Relaxed structures: Ta2GaC

In Ta2GaC, one Ta atom in 16 was replaced by Y, Lu or Re. All runs used one cell of 32 atoms, in which the atoms and the lattice relaxed.

Ta2GaC (P63/mmc), relaxed in optPBE-vdW (VASP):
{"group": "P6_3/mmc", "cell": {"a": 3.137, "c": 13.633}, "sites": [["C", "2a", 0, 0, 0], ["Ga", "2d", "1/3", "2/3", 0.75], ["Ta", "4f", "1/3", "2/3", 0.0907]]}

Y substituting for Ta in Ta2GaC (P63/mmc), 1 in 16, relaxed in r2SCAN (our DFT code):
{"group": "P3m1", "cell": {"a": 6.262, "c": 13.622}, "sites": [["C", "1b", "1/3", "2/3", 0.0012], ["C", "1b", "1/3", "2/3", 0.4981], ["C", "3d", 0.3315, 0.1657, 0.0013], ["C", "3d", 0.3403, 0.1701, 0.4954], ["Ga", "1a", 0, 0, 0.2491], ["Ga", "1c", "2/3", "1/3", 0.7485], ["Ga", "3d", 0.0057, 0.5029, 0.2486], ["Ga", "3d", 0.1821, 0.3643, 0.7551], ["Ta", "1a", 0, 0, 0.9068], ["Ta", "1c", "2/3", "1/3", 0.0928], ["Ta", "1c", "2/3", "1/3", 0.4022], ["Ta", "3d", 0.1661, 0.3322, 0.4079], ["Ta", "3d", 0.1662, 0.3323, 0.0907], ["Ta", "3d", 0.5012, 0.0024, 0.9135], ["Ta", "3d", 0.5022, 0.0045, 0.5861], ["Y", "1a", 0, 0, 0.6054]]}

Y substituting for Ta in Ta2GaC (P63/mmc), 1 in 16, relaxed in PBEsol (our DFT code):
{"group": "P3m1", "cell": {"a": 6.23, "c": 13.568}, "sites": [["C", "1b", "1/3", "2/3", 0.0013], ["C", "1b", "1/3", "2/3", 0.4981], ["C", "3d", 0.3316, 0.1658, 0.0013], ["C", "3d", 0.3397, 0.1699, 0.4956], ["Ga", "1a", 0, 0, 0.249], ["Ga", "1c", "2/3", "1/3", 0.7487], ["Ga", "3d", 0.0049, 0.5024, 0.2486], ["Ga", "3d", 0.181, 0.3619, 0.7549], ["Ta", "1a", 0, 0, 0.9078], ["Ta", "1c", "2/3", "1/3", 0.0923], ["Ta", "1c", "2/3", "1/3", 0.4029], ["Ta", "3d", 0.1661, 0.3322, 0.408], ["Ta", "3d", 0.1662, 0.3325, 0.0906], ["Ta", "3d", 0.501, 0.002, 0.9135], ["Ta", "3d", 0.5019, 0.0039, 0.5862], ["Y", "1a", 0, 0, 0.6042]]}

Y substituting for Ta in Ta2GaC (P63/mmc), 1 in 16, relaxed in optPBE-vdW (VASP):
{"group": "P3m1", "cell": {"a": 6.317, "c": 13.712}, "sites": [["C", "1b", "1/3", "2/3", 0.0013], ["C", "1b", "1/3", "2/3", 0.4981], ["C", "3d", 0.3316, 0.1658, 0.0013], ["C", "3d", 0.3399, 0.17, 0.4955], ["Ga", "1a", 0, 0, 0.249], ["Ga", "1c", "2/3", "1/3", 0.7486], ["Ga", "3d", 0.0051, 0.5025, 0.2486], ["Ga", "3d", 0.1808, 0.3615, 0.755], ["Ta", "1a", 0, 0, 0.9075], ["Ta", "1c", "2/3", "1/3", 0.0927], ["Ta", "1c", "2/3", "1/3", 0.4026], ["Ta", "3d", 0.1661, 0.3321, 0.408], ["Ta", "3d", 0.1662, 0.3324, 0.0906], ["Ta", "3d", 0.5011, 0.0022, 0.9135], ["Ta", "3d", 0.502, 0.0041, 0.5861], ["Y", "1a", 0, 0, 0.6044]]}

Y substituting for Ta in Ta2GaC (P63/mmc), 1 in 16, relaxed in r2SCAN+SOC (our DFT code):
{"group": "P3m1", "cell": {"a": 6.263, "c": 13.608}, "sites": [["C", "1b", "1/3", "2/3", 0.0013], ["C", "1b", "1/3", "2/3", 0.4982], ["C", "3d", 0.3315, 0.1657, 0.0012], ["C", "3d", 0.3401, 0.17, 0.4954], ["Ga", "1a", 0, 0, 0.2491], ["Ga", "1c", "2/3", "1/3", 0.7485], ["Ga", "3d", 0.0057, 0.5028, 0.2486], ["Ga", "3d", 0.1822, 0.3644, 0.7551], ["Ta", "1a", 0, 0, 0.9067], ["Ta", "1c", "2/3", "1/3", 0.0928], ["Ta", "1c", "2/3", "1/3", 0.4023], ["Ta", "3d", 0.1661, 0.3322, 0.0906], ["Ta", "3d", 0.1661, 0.3322, 0.4079], ["Ta", "3d", 0.5012, 0.0023, 0.9136], ["Ta", "3d", 0.5022, 0.0044, 0.5861], ["Y", "1a", 0, 0, 0.6055]]}

Y substituting for Ta in Ta2GaC (P63/mmc), 1 in 16, relaxed in HSE06 (our DFT code):
{"group": "P3m1", "cell": {"a": 6.245, "c": 13.669}, "sites": [["C", "1b", "1/3", "2/3", 0.001], ["C", "1b", "1/3", "2/3", 0.4982], ["C", "3d", 0.3318, 0.1659, 0.0013], ["C", "3d", 0.3401, 0.1701, 0.4956], ["Ga", "1a", 0, 0, 0.2489], ["Ga", "1c", "2/3", "1/3", 0.7485], ["Ga", "3d", 0.0052, 0.5026, 0.2485], ["Ga", "3d", 0.1803, 0.3605, 0.7552], ["Ta", "1a", 0, 0, 0.908], ["Ta", "1c", "2/3", "1/3", 0.0921], ["Ta", "1c", "2/3", "1/3", 0.4028], ["Ta", "3d", 0.1661, 0.3322, 0.4086], ["Ta", "3d", 0.1662, 0.3324, 0.09], ["Ta", "3d", 0.5012, 0.0023, 0.914], ["Ta", "3d", 0.5023, 0.0047, 0.5855], ["Y", "1a", 0, 0, 0.6039]]}

Lu substituting for Ta in Ta2GaC (P63/mmc), 1 in 16, relaxed in r2SCAN (our DFT code):
{"group": "P3m1", "cell": {"a": 6.244, "c": 13.61}, "sites": [["C", "1b", "1/3", "2/3", 0.0007], ["C", "1b", "1/3", "2/3", 0.4988], ["C", "3d", 0.3319, 0.166, 0.0008], ["C", "3d", 0.3379, 0.1689, 0.4972], ["Ga", "1a", 0, 0, 0.2493], ["Ga", "1c", "2/3", "1/3", 0.7488], ["Ga", "3d", 0.0043, 0.5022, 0.249], ["Ga", "3d", 0.1775, 0.3549, 0.7534], ["Lu", "1a", 0, 0, 0.6014], ["Ta", "1a", 0, 0, 0.9072], ["Ta", "1c", "2/3", "1/3", 0.0923], ["Ta", "1c", "2/3", "1/3", 0.404], ["Ta", "3d", 0.1662, 0.3323, 0.4083], ["Ta", "3d", 0.1663, 0.3326, 0.0907], ["Ta", "3d", 0.5009, 0.0017, 0.9122], ["Ta", "3d", 0.5018, 0.0037, 0.5875]]}

Lu substituting for Ta in Ta2GaC (P63/mmc), 1 in 16, relaxed in PBEsol (our DFT code):
{"group": "P3m1", "cell": {"a": 6.213, "c": 13.555}, "sites": [["C", "1b", "1/3", "2/3", 0.0008], ["C", "1b", "1/3", "2/3", 0.4987], ["C", "3d", 0.3321, 0.166, 0.0008], ["C", "3d", 0.3374, 0.1687, 0.4973], ["Ga", "1a", 0, 0, 0.2492], ["Ga", "1c", "2/3", "1/3", 0.749], ["Ga", "3d", 0.0036, 0.5018, 0.2489], ["Ga", "3d", 0.1765, 0.353, 0.7533], ["Lu", "1a", 0, 0, 0.6005], ["Ta", "1a", 0, 0, 0.908], ["Ta", "1c", "2/3", "1/3", 0.0918], ["Ta", "1c", "2/3", "1/3", 0.4046], ["Ta", "3d", 0.1662, 0.3324, 0.4084], ["Ta", "3d", 0.1664, 0.3327, 0.0906], ["Ta", "3d", 0.5007, 0.0014, 0.9123], ["Ta", "3d", 0.5016, 0.0032, 0.5875]]}

Lu substituting for Ta in Ta2GaC (P63/mmc), 1 in 16, relaxed in optPBE-vdW (VASP):
{"group": "P3m1", "cell": {"a": 6.3, "c": 13.701}, "sites": [["C", "1b", "1/3", "2/3", 0.0008], ["C", "1b", "1/3", "2/3", 0.4987], ["C", "3d", 0.3321, 0.166, 0.0009], ["C", "3d", 0.3378, 0.1689, 0.4971], ["Ga", "1a", 0, 0, 0.2492], ["Ga", "1c", "2/3", "1/3", 0.749], ["Ga", "3d", 0.004, 0.502, 0.2489], ["Ga", "3d", 0.1768, 0.3536, 0.7535], ["Lu", "1a", 0, 0, 0.601], ["Ta", "1a", 0, 0, 0.9077], ["Ta", "1c", "2/3", "1/3", 0.0922], ["Ta", "1c", "2/3", "1/3", 0.4041], ["Ta", "3d", 0.1661, 0.3323, 0.4084], ["Ta", "3d", 0.1663, 0.3327, 0.0906], ["Ta", "3d", 0.5008, 0.0016, 0.9123], ["Ta", "3d", 0.5018, 0.0035, 0.5874]]}

Lu substituting for Ta in Ta2GaC (P63/mmc), 1 in 16, relaxed in r2SCAN+SOC (our DFT code):
{"group": "P3m1", "cell": {"a": 6.244, "c": 13.596}, "sites": [["C", "1b", "1/3", "2/3", 0.0008], ["C", "1b", "1/3", "2/3", 0.4989], ["C", "3d", 0.332, 0.166, 0.0008], ["C", "3d", 0.3376, 0.1688, 0.4973], ["Ga", "1a", 0, 0, 0.2494], ["Ga", "1c", "2/3", "1/3", 0.7488], ["Ga", "3d", 0.0042, 0.5021, 0.249], ["Ga", "3d", 0.1773, 0.3547, 0.7533], ["Lu", "1a", 0, 0, 0.6013], ["Ta", "1a", 0, 0, 0.9071], ["Ta", "1c", "2/3", "1/3", 0.0922], ["Ta", "1c", "2/3", "1/3", 0.4041], ["Ta", "3d", 0.1662, 0.3324, 0.4083], ["Ta", "3d", 0.1663, 0.3326, 0.0906], ["Ta", "3d", 0.5008, 0.0017, 0.9123], ["Ta", "3d", 0.5018, 0.0035, 0.5876]]}

Lu substituting for Ta in Ta2GaC (P63/mmc), 1 in 16, relaxed in HSE06 (our DFT code):
{"group": "P3m1", "cell": {"a": 6.231, "c": 13.656}, "sites": [["C", "1b", "1/3", "2/3", 0.0007], ["C", "1b", "1/3", "2/3", 0.4988], ["C", "3d", 0.3321, 0.1661, 0.001], ["C", "3d", 0.3383, 0.1691, 0.497], ["Ga", "1a", 0, 0, 0.2492], ["Ga", "1c", "2/3", "1/3", 0.7488], ["Ga", "3d", 0.0043, 0.5021, 0.2488], ["Ga", "3d", 0.1769, 0.3538, 0.7539], ["Lu", "1a", 0, 0, 0.6009], ["Ta", "1a", 0, 0, 0.9083], ["Ta", "1c", "2/3", "1/3", 0.0916], ["Ta", "1c", "2/3", "1/3", 0.4042], ["Ta", "3d", 0.1662, 0.3323, 0.409], ["Ta", "3d", 0.1663, 0.3326, 0.09], ["Ta", "3d", 0.5009, 0.0018, 0.913], ["Ta", "3d", 0.502, 0.0041, 0.5866]]}

Re substituting for Ta in Ta2GaC (P63/mmc), 1 in 16, relaxed in r2SCAN (our DFT code):
{"group": "P3m1", "cell": {"a": 6.227, "c": 13.42}, "sites": [["C", "1b", "1/3", "2/3", 0.5015], ["C", "1b", "1/3", "2/3", 0.9989], ["C", "3d", 0.3361, 0.1681, 0.9993], ["C", "3d", 0.3379, 0.169, 0.5021], ["Ga", "1a", 0, 0, 0.2506], ["Ga", "1c", "2/3", "1/3", 0.7489], ["Ga", "3d", 0.0017, 0.5009, 0.251], ["Ga", "3d", 0.1562, 0.3124, 0.7477], ["Re", "1a", 0, 0, 0.5849], ["Ta", "1a", 0, 0, 0.9125], ["Ta", "1c", "2/3", "1/3", 0.0907], ["Ta", "1c", "2/3", "1/3", 0.4098], ["Ta", "3d", 0.0005, 0.5002, 0.9062], ["Ta", "3d", 0.001, 0.5005, 0.5922], ["Ta", "3d", 0.1666, 0.3331, 0.4116], ["Ta", "3d", 0.1673, 0.3345, 0.0906]]}

Re substituting for Ta in Ta2GaC (P63/mmc), 1 in 16, relaxed in PBEsol (our DFT code):
{"group": "P3m1", "cell": {"a": 6.196, "c": 13.376}, "sites": [["C", "1b", "1/3", "2/3", 0.5016], ["C", "1b", "1/3", "2/3", 0.9988], ["C", "3d", 0.3359, 0.1679, 0.9993], ["C", "3d", 0.3367, 0.1683, 0.5021], ["Ga", "1a", 0, 0, 0.2505], ["Ga", "1c", "2/3", "1/3", 0.7491], ["Ga", "3d", 0.0013, 0.5007, 0.2509], ["Ga", "3d", 0.1574, 0.3149, 0.7477], ["Re", "1a", 0, 0, 0.5847], ["Ta", "1a", 0, 0, 0.9122], ["Ta", "1c", "2/3", "1/3", 0.0905], ["Ta", "1c", "2/3", "1/3", 0.4102], ["Ta", "3d", 0.0004, 0.5002, 0.9067], ["Ta", "3d", 0.0007, 0.5003, 0.5921], ["Ta", "3d", "1/6", 0.3333, 0.4116], ["Ta", "3d", 0.1672, 0.3343, 0.0904]]}

Re substituting for Ta in Ta2GaC (P63/mmc), 1 in 16, relaxed in optPBE-vdW (VASP):
{"group": "P3m1", "cell": {"a": 6.284, "c": 13.515}, "sites": [["C", "1b", "1/3", "2/3", 0.5015], ["C", "1b", "1/3", "2/3", 0.9989], ["C", "3d", 0.3359, 0.1679, 0.9993], ["C", "3d", 0.3377, 0.1689, 0.5019], ["Ga", "1a", 0, 0, 0.2505], ["Ga", "1c", "2/3", "1/3", 0.7491], ["Ga", "3d", 0.0018, 0.5009, 0.2509], ["Ga", "3d", 0.158, 0.3159, 0.7478], ["Re", "1a", 0, 0, 0.5857], ["Ta", "1a", 0, 0, 0.9123], ["Ta", "1c", "2/3", "1/3", 0.0906], ["Ta", "1c", "2/3", "1/3", 0.4095], ["Ta", "3d", 0.0003, 0.5002, 0.9066], ["Ta", "3d", 0.0006, 0.5003, 0.592], ["Ta", "3d", 0.1665, 0.3331, 0.4117], ["Ta", "3d", 0.1672, 0.3344, 0.0905]]}

Re substituting for Ta in Ta2GaC (P63/mmc), 1 in 16, relaxed in r2SCAN+SOC (our DFT code):
{"group": "P3m1", "cell": {"a": 6.228, "c": 13.407}, "sites": [["C", "1b", "1/3", "2/3", 0.5016], ["C", "1b", "1/3", "2/3", 0.9988], ["C", "3d", 0.3362, 0.1681, 0.9993], ["C", "3d", 0.3382, 0.1691, 0.5021], ["Ga", "1a", 0, 0, 0.2507], ["Ga", "1c", "2/3", "1/3", 0.7489], ["Ga", "3d", 0.002, 0.501, 0.2509], ["Ga", "3d", 0.1562, 0.3123, 0.7477], ["Re", "1a", 0, 0, 0.5846], ["Ta", "1a", 0, 0, 0.9125], ["Ta", "1c", "2/3", "1/3", 0.0907], ["Ta", "1c", "2/3", "1/3", 0.4098], ["Ta", "3d", 0.0004, 0.5002, 0.9063], ["Ta", "3d", 0.0009, 0.5005, 0.5923], ["Ta", "3d", 0.1665, 0.333, 0.4117], ["Ta", "3d", 0.1672, 0.3345, 0.0905]]}

Re substituting for Ta in Ta2GaC (P63/mmc), 1 in 16, relaxed in HSE06 (our DFT code):
{"group": "P3m1", "cell": {"a": 6.216, "c": 13.441}, "sites": [["C", "1b", "1/3", "2/3", 0.5016], ["C", "1b", "1/3", "2/3", 0.9989], ["C", "3d", 0.336, 0.168, 0.9993], ["C", "3d", 0.3383, 0.1691, 0.5021], ["Ga", "1a", 0, 0, 0.2506], ["Ga", "1c", "2/3", "1/3", 0.7488], ["Ga", "3d", 0.0019, 0.5009, 0.2509], ["Ga", "3d", 0.1565, 0.313, 0.7476], ["Re", "1a", 0, 0, 0.5834], ["Ta", "1a", 0, 0, 0.913], ["Ta", "1c", "2/3", "1/3", 0.0899], ["Ta", "1c", "2/3", "1/3", 0.4108], ["Ta", "3d", 0.0003, 0.5002, 0.9071], ["Ta", "3d", 0.0008, 0.5004, 0.5915], ["Ta", "3d", 0.1666, 0.3331, 0.4125], ["Ta", "3d", 0.1673, 0.3345, 0.0899]]}
